Relaxed structures: W3MoGeSi7

Shear strain was applied to W3MoGeSi7 between [001] and [010]. The strain is the decrease of the right angle between them, in hundredths of a radian. Indices refer to the conventional cell of the ordered crystal (Pmm2). Only the atoms relaxed in the strained cells.

W3MoGeSi7 (Pmm2), relaxed in optB88-vdW (CP2K):
{"group": "Pmm2", "cell": {"a": 3.261, "b": 6.529, "c": 7.948}, "sites": [["Ge", "1d", 0.5, 0.5, 0.8344], ["Mo", "1c", 0.5, 0, 0.5001], ["Si", "1c", 0.5, 0, 0.1666], ["Si", "1c", 0.5, 0, 0.8376], ["Si", "1d", 0.5, 0.5, 0.1671], ["Si", "2g", 0, 0.2435, 0.6601], ["Si", "2g", 0, 0.2504, 0.335], ["W", "1d", 0.5, 0.5, 0.4968], ["W", "2g", 0, 0.2455, 0.0036]]}

W3MoGeSi7 (Pmm2), +0.75% shear strain between [001] and [010], relaxed in r2SCAN (VASP):
{"group": "Pm", "cell": {"a": 6.455, "b": 3.225, "c": 7.852, "beta": 90.43}, "sites": [["Ge", "1b", 0.5003, 0.5, 0.166], ["Mo", "1b", 0, 0.5, 0.5], ["Si", "1a", 0.2443, 0, 0.3385], ["Si", "1a", 0.2504, 0, 0.6654], ["Si", "1a", 0.7498, 0, 0.6654], ["Si", "1a", 0.7555, 0, 0.3385], ["Si", "1b", 0.0003, 0.5, 0.163], ["Si", "1b", 0.4999, 0.5, 0.8327], ["Si", "1b", 0.9998, 0.5, 0.8336], ["W", "1a", 0.2463, 0, 0.9972], ["W", "1a", 0.7536, 0, 0.9972], ["W", "1b", 0.4999, 0.5, 0.5026]]}

W3MoGeSi7 (Pmm2), +0.75% shear strain between [001] and [010], relaxed in PBEsol (VASP):
{"group": "Pm", "cell": {"a": 6.432, "b": 3.214, "c": 7.865, "beta": 90.43}, "sites": [["Ge", "1b", 0.5002, 0.5, 0.1665], ["Mo", "1b", 0, 0.5, 0.5], ["Si", "1a", 0.2443, 0, 0.3381], ["Si", "1a", 0.25, 0, 0.6656], ["Si", "1a", 0.7502, 0, 0.6656], ["Si", "1a", 0.7555, 0, 0.3381], ["Si", "1b", 0.0002, 0.5, 0.1639], ["Si", "1b", 0.4999, 0.5, 0.8323], ["Si", "1b", 0.9998, 0.5, 0.8327], ["W", "1a", 0.2461, 0, 0.9973], ["W", "1a", 0.7539, 0, 0.9972], ["W", "1b", 0.4999, 0.5, 0.5026]]}

W3MoGeSi7 (Pmm2), +1.5% shear strain between [001] and [010], relaxed in r2SCAN (VASP):
{"group": "Pm", "cell": {"a": 6.456, "b": 3.225, "c": 7.852, "beta": 90.86}, "sites": [["Ge", "1b", 0.5005, 0.5, 0.1659], ["Mo", "1b", 0, 0.5, 0.5], ["Si", "1a", 0.2442, 0, 0.3385], ["Si", "1a", 0.2504, 0, 0.6655], ["Si", "1a", 0.7499, 0, 0.6654], ["Si", "1a", 0.7553, 0, 0.3385], ["Si", "1b", 0.0005, 0.5, 0.163], ["Si", "1b", 0.4998, 0.5, 0.8327], ["Si", "1b", 0.9996, 0.5, 0.8336], ["W", "1a", 0.2463, 0, 0.9972], ["W", "1a", 0.7536, 0, 0.9972], ["W", "1b", 0.4998, 0.5, 0.5026]]}

W3MoGeSi7 (Pmm2), +1.5% shear strain between [001] and [010], relaxed in PBEsol (VASP):
{"group": "Pm", "cell": {"a": 6.432, "b": 3.214, "c": 7.865, "beta": 90.86}, "sites": [["Ge", "1b", 0.5005, 0.5, 0.1665], ["Mo", "1b", 0, 0.5, 0.5], ["Si", "1a", 0.2442, 0, 0.3382], ["Si", "1a", 0.25, 0, 0.6657], ["Si", "1a", 0.7502, 0, 0.6656], ["Si", "1a", 0.7554, 0, 0.3381], ["Si", "1b", 0.0005, 0.5, 0.1639], ["Si", "1b", 0.4998, 0.5, 0.8323], ["Si", "1b", 0.9996, 0.5, 0.8327], ["W", "1a", 0.2461, 0, 0.9973], ["W", "1a", 0.7538, 0, 0.9972], ["W", "1b", 0.4999, 0.5, 0.5026]]}

W3MoGeSi7 (Pmm2), +2.25% shear strain between [001] and [010], relaxed in r2SCAN (VASP):
{"group": "Pm", "cell": {"a": 6.456, "b": 3.225, "c": 7.853, "beta": 91.29}, "sites": [["Ge", "1b", 0.5008, 0.5, 0.1659], ["Mo", "1b", 0, 0.5, 0.5], ["Si", "1a", 0.244, 0, 0.3386], ["Si", "1a", 0.2505, 0, 0.6655], ["Si", "1a", 0.75, 0, 0.6654], ["Si", "1a", 0.7552, 0, 0.3384], ["Si", "1b", 0.0008, 0.5, 0.163], ["Si", "1b", 0.4996, 0.5, 0.8327], ["Si", "1b", 0.9993, 0.5, 0.8336], ["W", "1a", 0.2463, 0, 0.9972], ["W", "1a", 0.7536, 0, 0.9972], ["W", "1b", 0.4998, 0.5, 0.5026]]}

W3MoGeSi7 (Pmm2), +2.25% shear strain between [001] and [010], relaxed in PBEsol (VASP):
{"group": "Pm", "cell": {"a": 6.433, "b": 3.214, "c": 7.865, "beta": 91.29}, "sites": [["Ge", "1b", 0.5007, 0.5, 0.1665], ["Mo", "1b", 0, 0.5, 0.5], ["Si", "1a", 0.2441, 0, 0.3382], ["Si", "1a", 0.2501, 0, 0.6657], ["Si", "1a", 0.7503, 0, 0.6656], ["Si", "1a", 0.7553, 0, 0.3381], ["Si", "1b", 0.0007, 0.5, 0.1639], ["Si", "1b", 0.4997, 0.5, 0.8323], ["Si", "1b", 0.9994, 0.5, 0.8327], ["W", "1a", 0.2461, 0, 0.9973], ["W", "1a", 0.7538, 0, 0.9972], ["W", "1b", 0.4998, 0.5, 0.5026]]}

W3MoGeSi7 (Pmm2), +2.25% shear strain between [001] and [010], relaxed in optB88-vdW (CP2K):
{"group": "Pm", "cell": {"a": 6.528, "b": 3.261, "c": 7.949, "beta": 91.29}, "sites": [["Ge", "1b", 0.5005, 0.5, 0.1657], ["Mo", "1b", 0.0001, 0.5, 0.4999], ["Si", "1a", 0.2431, 0, 0.34], ["Si", "1a", 0.2506, 0, 0.6652], ["Si", "1a", 0.7498, 0, 0.665], ["Si", "1a", 0.7562, 0, 0.3398], ["Si", "1b", 0.0008, 0.5, 0.1624], ["Si", "1b", 0.4997, 0.5, 0.8328], ["Si", "1b", 0.9993, 0.5, 0.8333], ["W", "1a", 0.2455, 0, 0.9964], ["W", "1a", 0.7545, 0, 0.9964], ["W", "1b", 0.4997, 0.5, 0.5032]]}
